Relaxed structures: SnGeSe4

In SnGeSe4, one Ge atom in 4 was replaced by Al or Ga. All runs used one cell of 24 atoms, in which the atoms and the lattice relaxed.

Al substituting for Ge in SnGeSe4 (P-3m1), 1 in 4, relaxed in PBE+D3(BJ):
{"group": "P-3m1", "cell": {"a": 7.511, "c": 11.399}, "sites": [["Al", "1a", 0, 0, 0], ["Ge", "3e", 0, 0.5, 0], ["Se", "2d", "1/3", "2/3", 0.3585], ["Se", "2d", "1/3", "2/3", 0.8714], ["Se", "6i", 0.1658, 0.3315, 0.1252], ["Se", "6i", 0.1663, 0.3326, 0.6433], ["Sn", "1b", 0, 0, 0.5], ["Sn", "3f", 0, 0.5, 0.5]]}

Ga substituting for Ge in SnGeSe4 (P-3m1), 1 in 4, relaxed in PBE+D3(BJ):
{"group": "P-3m1", "cell": {"a": 7.529, "c": 11.365}, "sites": [["Ga", "1a", 0, 0, 0], ["Ge", "3e", 0, 0.5, 0], ["Se", "2d", "1/3", "2/3", 0.3579], ["Se", "2d", "1/3", "2/3", 0.8706], ["Se", "6i", 0.1663, 0.3325, 0.6435], ["Se", "6i", 0.168, 0.3361, 0.1267], ["Sn", "1b", 0, 0, 0.5], ["Sn", "3f", 0, 0.5, 0.5]]}
